Relaxed structures: PdO2F

Biaxial strain was applied to PdO2F in the (010) plane. Positive strain is tensile. Indices refer to the conventional cell of the ordered crystal (C2221). The atoms and the rest of the lattice relaxed, so that the only stress is the imposed one.

PdO2F (C2221), relaxed in r2SCAN+SOC:
{"group": "C222_1", "cell": {"a": 5.637, "b": 6.443, "c": 5.064}, "sites": [["F", "4a", 0.1496, 0, 0.5], ["O", "8c", 0.1516, 0.3989, 0.4805], ["Pd", "4b", 0, 0.213, 0.75]]}

PdO2F (C2221), -3% biaxial strain in the (010) plane, relaxed in r2SCAN:
{"group": "C222_1", "cell": {"a": 5.469, "b": 6.549, "c": 4.913}, "sites": [["F", "4a", 0.1518, 0, 0.5], ["O", "8c", 0.1505, 0.4007, 0.4773], ["Pd", "4b", 0, 0.2136, 0.75]]}

PdO2F (C2221), -3% biaxial strain in the (010) plane, relaxed in PBEsol:
{"group": "C222_1", "cell": {"a": 5.456, "b": 6.551, "c": 4.895}, "sites": [["F", "4a", 0.151, 0, 0.5], ["O", "8c", 0.1491, 0.401, 0.4767], ["Pd", "4b", 0, 0.2138, 0.75]]}

PdO2F (C2221), -3% biaxial strain in the (010) plane, relaxed in r2SCAN+SOC:
{"group": "C222_1", "cell": {"a": 5.467, "b": 6.55, "c": 4.912}, "sites": [["F", "4a", 0.1519, 0, 0.5], ["O", "8c", 0.1507, 0.4006, 0.4772], ["Pd", "4b", 0, 0.2136, 0.75]]}

PdO2F (C2221), -1.5% biaxial strain in the (010) plane, relaxed in r2SCAN:
{"group": "C222_1", "cell": {"a": 5.553, "b": 6.491, "c": 4.989}, "sites": [["F", "4a", 0.1511, 0, 0.5], ["O", "8c", 0.1514, 0.3997, 0.4789], ["Pd", "4b", 0, 0.2132, 0.75]]}

PdO2F (C2221), -1.5% biaxial strain in the (010) plane, relaxed in PBEsol:
{"group": "C222_1", "cell": {"a": 5.54, "b": 6.493, "c": 4.97}, "sites": [["F", "4a", 0.1502, 0, 0.5], ["O", "8c", 0.1497, 0.4001, 0.4784], ["Pd", "4b", 0, 0.2134, 0.75]]}

PdO2F (C2221), -1.5% biaxial strain in the (010) plane, relaxed in r2SCAN+SOC:
{"group": "C222_1", "cell": {"a": 5.552, "b": 6.491, "c": 4.988}, "sites": [["F", "4a", 0.1513, 0, 0.5], ["O", "8c", 0.1517, 0.3997, 0.4789], ["Pd", "4b", 0, 0.2131, 0.75]]}

PdO2F (C2221), +1.5% biaxial strain in the (010) plane, relaxed in r2SCAN:
{"group": "C222_1", "cell": {"a": 5.723, "b": 6.403, "c": 5.141}, "sites": [["F", "4a", 0.1465, 0, 0.5], ["O", "8c", 0.1498, 0.3985, 0.4819], ["Pd", "4b", 0, 0.2131, 0.75]]}

PdO2F (C2221), +1.5% biaxial strain in the (010) plane, relaxed in PBEsol:
{"group": "C222_1", "cell": {"a": 5.709, "b": 6.407, "c": 5.122}, "sites": [["F", "4a", 0.1448, 0, 0.5], ["O", "8c", 0.1469, 0.3988, 0.4814], ["Pd", "4b", 0, 0.2134, 0.75]]}

PdO2F (C2221), +1.5% biaxial strain in the (010) plane, relaxed in r2SCAN+SOC:
{"group": "C222_1", "cell": {"a": 5.721, "b": 6.403, "c": 5.14}, "sites": [["F", "4a", 0.1467, 0, 0.5], ["O", "8c", 0.1503, 0.3984, 0.4819], ["Pd", "4b", 0, 0.213, 0.75]]}

PdO2F (C2221), +3% biaxial strain in the (010) plane, relaxed in r2SCAN:
{"group": "C222_1", "cell": {"a": 5.807, "b": 6.374, "c": 5.217}, "sites": [["F", "4a", 0.1424, 0, 0.5], ["O", "8c", 0.1468, 0.3981, 0.4832], ["Pd", "4b", 0, 0.2133, 0.75]]}

PdO2F (C2221), +3% biaxial strain in the (010) plane, relaxed in PBEsol:
{"group": "C222_1", "cell": {"a": 5.793, "b": 6.38, "c": 5.198}, "sites": [["F", "4a", 0.1401, 0, 0.5], ["O", "8c", 0.1426, 0.3985, 0.4826], ["Pd", "4b", 0, 0.2137, 0.75]]}

PdO2F (C2221), +3% biaxial strain in the (010) plane, relaxed in r2SCAN+SOC:
{"group": "C222_1", "cell": {"a": 5.806, "b": 6.373, "c": 5.216}, "sites": [["F", "4a", 0.1427, 0, 0.5], ["O", "8c", 0.1474, 0.3981, 0.4832], ["Pd", "4b", 0, 0.2133, 0.75]]}

PdO2F (C2221), +3% biaxial strain in the (010) plane, other dimensions held, relaxed in r2SCAN:
{"group": "C222_1", "cell": {"a": 5.807, "b": 6.444, "c": 5.217}, "sites": [["F", "4a", 0.1384, 0, 0.5], ["O", "8c", 0.1434, 0.3993, 0.4828], ["Pd", "4b", 0, 0.2144, 0.75]]}

PdO2F (C2221), +3% biaxial strain in the (010) plane, other dimensions held, relaxed in PBEsol:
{"group": "C222_1", "cell": {"a": 5.793, "b": 6.445, "c": 5.198}, "sites": [["F", "4a", 0.1361, 0, 0.5], ["O", "8c", 0.139, 0.3997, 0.4823], ["Pd", "4b", 0, 0.2147, 0.75]]}

PdO2F (C2221), +3% biaxial strain in the (010) plane, other dimensions held, relaxed in r2SCAN+SOC:
{"group": "C222_1", "cell": {"a": 5.806, "b": 6.443, "c": 5.216}, "sites": [["F", "4a", 0.1388, 0, 0.5], ["O", "8c", 0.144, 0.3992, 0.4829], ["Pd", "4b", 0, 0.2143, 0.75]]}
